Computed properties of LiMoOsGa (F-43m)

LiMoOsGa was derived from LiMoOsAl (F-43m) by replacing Al by Ga.

The geometry is from r2SCAN (our DFT code, 500 eV cutoff) under symmetry constraints. Single-point runs followed with RPA@r2SCAN (VASP). Values from the hybrid HSE06 (our DFT code) and PBEsol (our DFT code) follow a separate relaxation.

Computing times, on virtual CPUs of a shared Intel Xeon server
Method | k-points | One run
r2SCAN (our DFT code) | 10×10×10 | 67 s on 1 CPU
PBEsol (our DFT code) | 10×10×10 | 32 s on 1 CPU
r2SCAN+SOC (our DFT code) | 10×10×10 | 1.8 min on 1 CPU
mBEEF (VASP) | 10×10×10 | not given
HSE06 (our DFT code) | 8×8×8 | 1.9 min on 2 CPUs
RPA@r2SCAN (VASP) | n/a | not given
One run is the wall time to compute the 4-atom cell from scratch, at fixed geometry with those k-points, plus any analysis of its bands, orbitals and charges, which differs between methods. The RPA's time for a cell covers about twenty starts of its program, on the primitive cell and several k-meshes, which count as one run.

The RPA's numerical error is about 5 meV per atom in a crystal with a clear gap and 15 in one without, or at times three times that, so it doesn't resolve smaller differences. HSE06 tends to make a metal's bands too wide and its moments too large, so a GGA is often nearer to measurement. The density of states is a broadened average over interpolated bands, and can be 20% or more from the value at the Fermi level itself. The k-mesh alone can make changes of about 3% in the density of states, so its trend here is hardly resolved.

The crystal is cubic (F-43m). Its primitive cell in POSCAR format:
LiMoOsGa
1.0
-2.1332 -2.1332 3.0168
0 -4.2664 0
2.1332 -2.1332 3.0168
Li Ga Mo Os
1 1 1 1
Direct
0 0 0
0.25 0.25 0.25
0.75 0.75 0.75
0.5 0.5 0.5

Formation energy (eV/atom): r2SCAN gives −0.238, HSE06 gives −0.250, PBEsol gives −0.186, RPA@r2SCAN gives −0.187
Volume per atom (Å³): r2SCAN gives 13.73, HSE06 gives 13.57, PBEsol gives 13.54
Bulk modulus (GPa): HSE06 gives 213, PBEsol gives 206
Density of states at E_F (states/eV per atom): r2SCAN gives 0.10, HSE06 gives 0.04, PBEsol gives 0.14
Shear modulus (GPa): HSE06 gives 93, PBEsol gives 86
Debye temperature from elasticity (K): HSE06 gives 404, PBEsol gives 388
Highest phonon at Γ (cm⁻¹): r2SCAN gives 443, HSE06 gives 457, PBEsol gives 449

It has no band gap in r2SCAN, and the states at the Fermi level are mainly Mo d and Os d. It has none in HSE06 either.

At 0 K, r2SCAN finds no imaginary vibration at the zone centre.